Relaxed structures: Pb2HfTiO6

Biaxial strain was applied to Pb2HfTiO6 in the (001) plane. Positive strain is tensile. The atoms and the rest of the lattice relaxed, so that the only stress is the imposed one.

Pb2HfTiO6 (Fm-3m), +0.75% biaxial strain in the (001) plane, relaxed in PBEsol (VASP):
{"group": "I4/mmm", "cell": {"a": 5.715, "c": 7.983}, "sites": [["Hf", "2b", 0, 0, 0.5], ["O", "4e", 0, 0, 0.2432], ["O", "8h", 0.2439, 0.2439, 0], ["Pb", "4d", 0, 0.5, 0.25], ["Ti", "2a", 0, 0, 0]]}

Pb2HfTiO6 (Fm-3m), +1.5% biaxial strain in the (001) plane, relaxed in PBEsol (VASP):
{"group": "I4/mmm", "cell": {"a": 5.758, "c": 7.945}, "sites": [["Hf", "2b", 0, 0, 0.5], ["O", "4e", 0, 0, 0.2427], ["O", "8h", 0.2442, 0.2442, 0], ["Pb", "4d", 0, 0.5, 0.25], ["Ti", "2a", 0, 0, 0]]}

Pb2HfTiO6 (Fm-3m), +2.25% biaxial strain in the (001) plane, relaxed in PBEsol (VASP):
{"group": "I4/mmm", "cell": {"a": 5.8, "c": 7.911}, "sites": [["Hf", "2b", 0, 0, 0.5], ["O", "4e", 0, 0, 0.2423], ["O", "8h", 0.2446, 0.2446, 0], ["Pb", "4d", 0, 0.5, 0.25], ["Ti", "2a", 0, 0, 0]]}

Pb2HfTiO6 (Fm-3m), +2.25% biaxial strain in the (001) plane, other dimensions held, relaxed in PBEsol (VASP):
{"group": "I4/mmm", "cell": {"a": 5.8, "c": 8.022}, "sites": [["Hf", "2b", 0, 0, 0.5], ["O", "4e", 0, 0, 0.2428], ["O", "8h", 0.2444, 0.2444, 0], ["Pb", "4d", 0, 0.5, 0.25], ["Ti", "2a", 0, 0, 0]]}
